Computed properties of Hf3Al (Pmmn)

Hf3Al was modelled from Ti3Al (Pmmn) by replacing Ti by Hf.

Method
VASP relaxed the cell in r2SCAN, with PBE PAW potentials (Al, Hf_pv), a 450 eV cutoff, Gaussian smearing of 0.1 eV. That geometry also served for rMS-RPBEl (VASP). A copy was also relaxed with PBEsol (VASP) and the machine-learned potential MACE-MPA-0.

Computing times, on virtual CPUs of a shared Intel Xeon server
Method | k-points | One run
r2SCAN (VASP) | 8×7×7 | 4 min on 2 CPUs
PBEsol (VASP) | 8×7×7 | 2.5 min on 1 CPU
rMS-RPBEl (VASP) | 8×7×7 | 5 min on 1 CPU
MACE-MPA-0 | n/a | under 1 s on 1 CPU
One run is the wall time to compute the 8-atom cell from scratch, at fixed geometry with those k-points, plus any analysis of its bands, orbitals and charges, which differs between methods.

rMS-RPBEl is a regularised meta-GGA “made simple”, meant for molecules on metals. The density of states is a broadened average over interpolated bands, and can be 20% or more from the value at the Fermi level itself.

Structure
The crystal is orthorhombic, Pmmn (No. 59, origin choice 1), with a = 4.985 Å, b = 5.957 Å, c = 5.485 Å. Its sites are Al 2b (1/2, 0, 0.166); Hf 2a (0, 0, 0.860), 4e (0, 0.249, 0.343).

Properties
Property | Method and value
Formation energy (eV/atom) | r2SCAN gives −0.228, PBEsol gives −0.217, MACE-MPA-0 gives −0.208
Volume per atom (Å³) | r2SCAN gives 20.36, PBEsol gives 19.87, MACE-MPA-0 gives 20.32
Bulk modulus (GPa) | MACE-MPA-0 gives 113
Density of states within 0.4 eV of E_F (states/eV per atom) | r2SCAN gives 0.72, PBEsol gives 0.80, rMS-RPBEl gives 0.80

It has no band gap in r2SCAN, and the states at the Fermi level are mainly Hf d and Hf p.

Stability
At 0 K, MACE-MPA-0 finds no imaginary vibration in a supercell of 64 atoms.